Ta2ZrVN4 (P4mm)

Ta2ZrVN4 was derived from Ta2NbVN4 (P4mm; itself made from NbN by substitution) by replacing Nb by Zr.

r2SCAN: meta-GGA DFT (our DFT code), gave the structure
HSE06: hybrid DFT (our DFT code), at the r2SCAN geometry
PBEsol: plane-wave DFT (our DFT code), relaxed for itself

Computing times, on virtual CPUs of a shared AMD EPYC server
Method | k-points | One run
r2SCAN (our DFT code) | 12×12×4 | 54 s on 1 CPU
r2SCAN (VASP) | 12×12×4 | not given
PBEsol (our DFT code) | 12×12×4 | 36 s on 1 CPU
r2SCAN+rVV10 (our DFT code) | 12×12×4 | 35 s on 1 CPU
HSE06 (our DFT code) | 10×10×3 | 83 s on 2 CPUs
PBEsol+DMFT (w2dynamics) | 16×16×6 | not given
One run is the wall time to compute the 8-atom cell from scratch, at fixed geometry with those k-points, plus any analysis of its bands, orbitals and charges, which differs between methods. DMFT's k-points and times are for primitive cells, which can have fewer atoms, and one run covers its bands and all the iterations of its loop.

A machine-learned potential finds that this structure, once disturbed, distorts and gains at least 31 meV per atom. The properties listed below are for a state without spin. A further run found that under PBEsol a magnetic state lies lower, so the missing moment comes from the set-up and isn't that functional's prediction. Bulk Ta2ZrVN4 was computed without spin, since parallel spins gain little or nothing in it. At its relaxed geometry under PBEsol, an antiparallel start keeps its moments and ends about 40 meV per magnetic atom lower, so the moment, gap and stability given are not the ground state's. HSE06 tends to make a metal's bands too wide and its moments too large, so a GGA is often nearer to measurement. The density of states is a broadened average over interpolated bands, and can be 20% or more from the value at the Fermi level itself.

Property | Method and value
Formation energy (eV/atom) | r2SCAN gives −1.238, PBEsol gives −1.258
Volume per atom (Å³) | r2SCAN gives 10.60, PBEsol gives 10.40
Bulk modulus (GPa) | PBEsol gives 316
Density of states at E_F (states/eV per atom) | r2SCAN gives 0.49, HSE06 gives 0.38, PBEsol gives 0.58
Shear modulus (GPa) | PBEsol gives 128

It has no band gap in r2SCAN, and the states at the Fermi level are mainly V d and Ta d. It has none in HSE06 either. Dynamical mean-field theory (PBEsol+DMFT in w2dynamics; U = 5.8 eV and J = 0.64 eV on V d; a static U of 6 eV on N p) describes the paramagnet at 600 K. Such results depend on U and J, and some true Mott insulators stay metals. The paramagnet is a metal whose quasiparticles are damped, so its mass enhancement is rough. It has a mass enhancement of 2.2 and unscreened d moments of up to 1.2 μB.

At 0 K, PBEsol finds no imaginary vibration at the zone centre, though the machine-learned potential MACE-MPA-0 finds it unstable, with imaginary vibration in a supercell of 32 atoms (down to 75i cm⁻¹).

data_Ta2ZrVN4
_symmetry_space_group_name_H-M 'P4mm'
_symmetry_Int_Tables_number 99
_cell_length_a 3.075
_cell_length_b 3.075
_cell_length_c 8.971
_cell_angle_alpha 90
_cell_angle_beta 90
_cell_angle_gamma 90
loop_
_atom_site_label
_atom_site_fract_x
_atom_site_fract_y
_atom_site_fract_z
N1 0 0 0.9803
N2 0.5 0.5 0.264
N3 0 0 0.4958
N4 0.5 0.5 0.7575
V1 0.5 0.5 0.5133
Zr1 0 0 0.2518
Ta1 0 0 0.725
Ta2 0.5 0.5 0.0123